Relaxed structures: NbTi3O8

Biaxial strain was applied to NbTi3O8 in the (010) plane. Positive strain is tensile. Indices refer to the conventional cell of the ordered crystal (Pmm2). The atoms and the rest of the lattice relaxed, so that the only stress is the imposed one.

NbTi3O8 (Pmm2), -2.4% biaxial strain in the (010) plane, relaxed in r2SCAN (VASP):
{"group": "Pmm2", "cell": {"a": 3.765, "b": 6.243, "c": 8.733}, "sites": [["Nb", "1b", 0, 0.5, 0.1418], ["O", "1a", 0, 0, 0.5904], ["O", "1b", 0, 0.5, 0.9111], ["O", "1c", 0.5, 0, 0.4137], ["O", "1d", 0.5, 0.5, 0.0816], ["O", "2g", 0, 0.2526, 0.2583], ["O", "2h", 0.5, 0.2529, 0.7436], ["Ti", "1a", 0, 0, 0.3703], ["Ti", "1c", 0.5, 0, 0.6382], ["Ti", "1d", 0.5, 0.5, 0.8491]]}

NbTi3O8 (Pmm2), -2.4% biaxial strain in the (010) plane, relaxed in PBE (VASP):
{"group": "Pmm2", "cell": {"a": 3.788, "b": 6.266, "c": 8.79}, "sites": [["Nb", "1b", 0, 0.5, 0.1418], ["O", "1a", 0, 0, 0.5899], ["O", "1b", 0, 0.5, 0.9119], ["O", "1c", 0.5, 0, 0.4133], ["O", "1d", 0.5, 0.5, 0.0823], ["O", "2g", 0, 0.2531, 0.2583], ["O", "2h", 0.5, 0.2531, 0.7434], ["Ti", "1a", 0, 0, 0.3705], ["Ti", "1c", 0.5, 0, 0.6378], ["Ti", "1d", 0.5, 0.5, 0.8492]]}

NbTi3O8 (Pmm2), -1.2% biaxial strain in the (010) plane, relaxed in r2SCAN (VASP):
{"group": "Pmm2", "cell": {"a": 3.812, "b": 6.157, "c": 8.841}, "sites": [["Nb", "1b", 0, 0.5, 0.1391], ["O", "1a", 0, 0, 0.5897], ["O", "1b", 0, 0.5, 0.9119], ["O", "1c", 0.5, 0, 0.4144], ["O", "1d", 0.5, 0.5, 0.082], ["O", "2g", 0, 0.2521, 0.2573], ["O", "2h", 0.5, 0.2529, 0.7441], ["Ti", "1a", 0, 0, 0.3725], ["Ti", "1c", 0.5, 0, 0.6358], ["Ti", "1d", 0.5, 0.5, 0.8519]]}

NbTi3O8 (Pmm2), -1.2% biaxial strain in the (010) plane, relaxed in PBE (VASP):
{"group": "Pmm2", "cell": {"a": 3.835, "b": 6.181, "c": 8.898}, "sites": [["Nb", "1b", 0, 0.5, 0.1392], ["O", "1a", 0, 0, 0.5893], ["O", "1b", 0, 0.5, 0.9126], ["O", "1c", 0.5, 0, 0.4141], ["O", "1d", 0.5, 0.5, 0.0827], ["O", "2g", 0, 0.2525, 0.2572], ["O", "2h", 0.5, 0.2532, 0.7438], ["Ti", "1a", 0, 0, 0.3727], ["Ti", "1c", 0.5, 0, 0.6354], ["Ti", "1d", 0.5, 0.5, 0.852]]}

NbTi3O8 (Pmm2), +1.2% biaxial strain in the (010) plane, relaxed in r2SCAN (VASP):
{"group": "Pmm2", "cell": {"a": 3.904, "b": 5.995, "c": 9.056}, "sites": [["Nb", "1b", 0, 0.5, 0.1347], ["O", "1a", 0, 0, 0.5878], ["O", "1b", 0, 0.5, 0.9137], ["O", "1c", 0.5, 0, 0.4164], ["O", "1d", 0.5, 0.5, 0.0819], ["O", "2g", 0, 0.2509, 0.2554], ["O", "2h", 0.5, 0.2528, 0.745], ["Ti", "1a", 0, 0, 0.376], ["Ti", "1c", 0.5, 0, 0.6319], ["Ti", "1d", 0.5, 0.5, 0.8568]]}

NbTi3O8 (Pmm2), +1.2% biaxial strain in the (010) plane, relaxed in PBE (VASP):
{"group": "Pmm2", "cell": {"a": 3.928, "b": 6.02, "c": 9.115}, "sites": [["Nb", "1b", 0, 0.5, 0.1348], ["O", "1a", 0, 0, 0.5874], ["O", "1b", 0, 0.5, 0.9145], ["O", "1c", 0.5, 0, 0.4162], ["O", "1d", 0.5, 0.5, 0.0827], ["O", "2g", 0, 0.2512, 0.2553], ["O", "2h", 0.5, 0.2532, 0.7448], ["Ti", "1a", 0, 0, 0.3761], ["Ti", "1c", 0.5, 0, 0.6316], ["Ti", "1d", 0.5, 0.5, 0.8567]]}

NbTi3O8 (Pmm2), +2.4% biaxial strain in the (010) plane, relaxed in r2SCAN (VASP):
{"group": "Pmm2", "cell": {"a": 3.95, "b": 5.919, "c": 9.163}, "sites": [["Nb", "1b", 0, 0.5, 0.1328], ["O", "1a", 0, 0, 0.5866], ["O", "1b", 0, 0.5, 0.9148], ["O", "1c", 0.5, 0, 0.4177], ["O", "1d", 0.5, 0.5, 0.0816], ["O", "2g", 0, 0.2503, 0.2545], ["O", "2h", 0.5, 0.2527, 0.7455], ["Ti", "1a", 0, 0, 0.3775], ["Ti", "1c", 0.5, 0, 0.6303], ["Ti", "1d", 0.5, 0.5, 0.8588]]}

NbTi3O8 (Pmm2), +2.4% biaxial strain in the (010) plane, relaxed in PBE (VASP):
{"group": "Pmm2", "cell": {"a": 3.974, "b": 5.945, "c": 9.223}, "sites": [["Nb", "1b", 0, 0.5, 0.133], ["O", "1a", 0, 0, 0.5861], ["O", "1b", 0, 0.5, 0.9156], ["O", "1c", 0.5, 0, 0.4175], ["O", "1d", 0.5, 0.5, 0.0823], ["O", "2g", 0, 0.2506, 0.2544], ["O", "2h", 0.5, 0.253, 0.7453], ["Ti", "1a", 0, 0, 0.3775], ["Ti", "1c", 0.5, 0, 0.63], ["Ti", "1d", 0.5, 0.5, 0.8587]]}

NbTi3O8 (Pmm2), +2.4% biaxial strain in the (010) plane, other dimensions held, relaxed in r2SCAN (VASP):
{"group": "Pmm2", "cell": {"a": 3.95, "b": 6.075, "c": 9.163}, "sites": [["Nb", "1b", 0, 0.5, 0.1353], ["O", "1a", 0, 0, 0.5853], ["O", "1b", 0, 0.5, 0.9161], ["O", "1c", 0.5, 0, 0.4184], ["O", "1d", 0.5, 0.5, 0.0814], ["O", "2g", 0, 0.2517, 0.2546], ["O", "2h", 0.5, 0.2531, 0.7452], ["Ti", "1a", 0, 0, 0.3752], ["Ti", "1c", 0.5, 0, 0.6324], ["Ti", "1d", 0.5, 0.5, 0.8563]]}

NbTi3O8 (Pmm2), +2.4% biaxial strain in the (010) plane, other dimensions held, relaxed in PBE (VASP):
{"group": "Pmm2", "cell": {"a": 3.974, "b": 6.098, "c": 9.223}, "sites": [["Nb", "1b", 0, 0.5, 0.1354], ["O", "1a", 0, 0, 0.5847], ["O", "1b", 0, 0.5, 0.9168], ["O", "1c", 0.5, 0, 0.4183], ["O", "1d", 0.5, 0.5, 0.0821], ["O", "2g", 0, 0.252, 0.2546], ["O", "2h", 0.5, 0.2533, 0.745], ["Ti", "1a", 0, 0, 0.3753], ["Ti", "1c", 0.5, 0, 0.6321], ["Ti", "1d", 0.5, 0.5, 0.8562]]}
